Crystal record: Au5Pb (R32)

Au5Pb was derived from Pd5Sn (R32) by replacing Sn by Pb, then replacing Pd by Au.

Structure relaxed by PBEsol in our DFT code. Relaxed separately: the hybrid HSE06 (our DFT code), the machine-learned potential MACE-MPA-0 and r2SCAN (our DFT code).

Computing times, on virtual CPUs of a shared AMD EPYC server
Method | k-points | One run
PBEsol (our DFT code) | 9×9×9 | 62 s on 1 CPU
r2SCAN (our DFT code) | 9×9×9 | 56 s on 1 CPU
OFR2 (VASP) | 9×9×9 | not given
HSE06 (our DFT code) | 7×7×7 | 1.9 min on 6 CPUs
MACE-MPA-0 | n/a | under 1 s on 1 CPU
One run is the wall time to compute the 6-atom cell from scratch, at fixed geometry with those k-points, plus any analysis of its bands, orbitals and charges, which differs between methods.

A machine-learned potential finds that this structure, once disturbed, distorts and gains at least 15 meV per atom. PBEsol: This metal's shear constants change too much with the k-mesh or smearing to give. HSE06 tends to make a metal's bands too wide and its moments too large, so a GGA is often nearer to measurement. The density of states is a broadened average over interpolated bands, and can be 20% or more from the value at the Fermi level itself.

The crystal is trigonal (R32). Its primitive cell in fractional coordinates:
a, b, c = 5.682, 5.682, 5.682 Å; α, β, γ = 53.89°, 53.89°, 53.89°
Au 0.1746 0.1746 0.1746
Au 0.8254 0.8254 0.8254
Au 0.6812 0.3188 0
Au 0 0.6812 0.3188
Au 0.3188 0 0.6812
Pb 0.5 0.5 0.5

Formation energy (eV/atom): PBEsol gives 0.032, HSE06 gives 0.024, MACE-MPA-0 gives 0.030, r2SCAN gives 0.031
Volume per atom (Å³): PBEsol gives 18.53, HSE06 gives 19.14, MACE-MPA-0 gives 19.88, r2SCAN gives 19.18
Bulk modulus (GPa): PBEsol gives 131, MACE-MPA-0 gives 87, r2SCAN gives 112
Density of states at E_F (states/eV per atom): PBEsol gives 0.28, HSE06 gives 0.24, r2SCAN gives 0.28
Highest phonon at Γ (cm⁻¹): PBEsol gives 130, HSE06 gives 121, MACE-MPA-0 gives 117, r2SCAN gives 121

It has no band gap in PBEsol. It has none in HSE06 either.

At 0 K, PBEsol finds no imaginary vibration at the zone centre, though MACE-MPA-0 finds a vibration that is very soft or unstable. In PBEsol it is unstable against its elements.